Crystal record: La2MnRu3As4 (P-4m2)

This crystal was built from La2MnCo3As4 (P-4m2) by replacing Co by Ru.

r2SCAN: meta-GGA DFT (VASP), gave the structure
PBEsol: plane-wave DFT (VASP), relaxed for itself
SevenNet-0: machine-learned potential, relaxed for itself
SOGGA: plane-wave DFT (VASP), at the r2SCAN geometry

Computing times, on virtual CPUs of a shared AMD EPYC server
Method | k-points | One run
r2SCAN (VASP) | 8×8×4 | not given
PBEsol (VASP) | 8×8×4 | not given
SOGGA (VASP) | 8×8×4 | not given
SevenNet-0 | n/a | under 1 s on 1 CPU
PBEsol+DMFT (w2dynamics) | 8×8×4 | 19 min on 8 CPUs
One run is the wall time to compute the 10-atom cell from scratch, at fixed geometry with those k-points, plus any analysis of its bands, orbitals and charges, which differs between methods. DMFT's k-points and times are for primitive cells, which can have fewer atoms, and one run covers its bands and all the iterations of its loop.

r2SCAN tends to overstate a metal's moments. The formation energy's elemental references include antiferromagnetic fcc Mn. SOGGA is a GGA for solids, which keeps the gradient expansion to second order. The density of states is a broadened average over interpolated bands, and can be 20% or more from the value at the Fermi level itself. The spins were started parallel, and another order may lie lower.

Formation energy (eV/atom): r2SCAN gives −0.796, PBEsol gives −0.672, SevenNet-0 gives −0.696
Spin moment per atom (μB): r2SCAN gives 0.36, PBEsol gives 0.26, SOGGA gives 0.30
Volume per atom (Å³): r2SCAN gives 18.89, PBEsol gives 18.06, SevenNet-0 gives 19.07
Bulk modulus (GPa): SevenNet-0 gives 104
Density of states at E_F (states/eV per atom): r2SCAN gives 0.63, PBEsol gives 0.76, SOGGA gives 0.74

It has no band gap in r2SCAN. Dynamical mean-field theory (PBEsol+DMFT in w2dynamics; U = 6 eV and J = 0.76 eV on Mn d; U = 4.7 eV and J = 0.62 eV on Ru d; a static U of 2 eV on As p; no 4f states) describes the paramagnet at 600 K. Such results depend on U and J, and some true Mott insulators stay metals. The paramagnet is a bad metal, in which d electrons of Mn scatter too strongly to form quasiparticles, so it has no mass enhancement. It has unscreened d moments of up to 3.4 μB.

At 0 K, SevenNet-0 finds no imaginary vibration in a supercell of 40 atoms.

The crystal is tetragonal (P-4m2). Its primitive cell in extended XYZ format, in Å:
10
Lattice="4.3304 0 0 0 4.3304 0 0 0 10.0738" pbc="T T T"
Mn 0 0 0
Ru 2.165 2.165 0
Ru 0 2.165 6.186
Ru 2.165 0 3.888
As 2.165 2.165 5.037
As 0 0 5.037
As 0 2.165 8.669
As 2.165 0 1.405
La 0 2.165 2.654
La 2.165 0 7.42